Relaxed structures: Na3LiS4

A uniaxial stress strained Na3LiS4 along [0001]. Positive strain is tensile. The atoms and the rest of the lattice relaxed, so that the only stress is the imposed one.

Na3LiS4 (P-6m2), -1% uniaxial strain along [0001], relaxed in PBEsol (VASP):
{"group": "P-6m2", "cell": {"a": 4.322, "c": 10.067}, "sites": [["Li", "1f", "2/3", "1/3", 0.5], ["Na", "1c", "1/3", "2/3", 0], ["Na", "2g", 0, 0, 0.2516], ["S", "2h", "1/3", "2/3", 0.3941], ["S", "2i", "2/3", "1/3", 0.1072]]}

Na3LiS4 (P-6m2), -2% uniaxial strain along [0001], relaxed in PBEsol (VASP):
{"group": "P-6m2", "cell": {"a": 4.33, "c": 9.966}, "sites": [["Li", "1f", "2/3", "1/3", 0.5], ["Na", "1c", "1/3", "2/3", 0], ["Na", "2g", 0, 0, 0.2517], ["S", "2h", "1/3", "2/3", 0.3931], ["S", "2i", "2/3", "1/3", 0.1082]]}

Na3LiS4 (P-6m2), -3% uniaxial strain along [0001], relaxed in PBEsol (VASP):
{"group": "P-6m2", "cell": {"a": 4.337, "c": 9.864}, "sites": [["Li", "1f", "2/3", "1/3", 0.5], ["Na", "1c", "1/3", "2/3", 0], ["Na", "2g", 0, 0, 0.2517], ["S", "2h", "1/3", "2/3", 0.392], ["S", "2i", "2/3", "1/3", 0.1092]]}

Na3LiS4 (P-6m2), -3% uniaxial strain along [0001], other dimensions held, relaxed in PBEsol (VASP):
{"group": "P-6m2", "cell": {"a": 4.316, "c": 9.864}, "sites": [["Li", "1f", "2/3", "1/3", 0.5], ["Na", "1c", "1/3", "2/3", 0], ["Na", "2g", 0, 0, 0.2517], ["S", "2h", "1/3", "2/3", 0.3921], ["S", "2i", "2/3", "1/3", 0.1092]]}
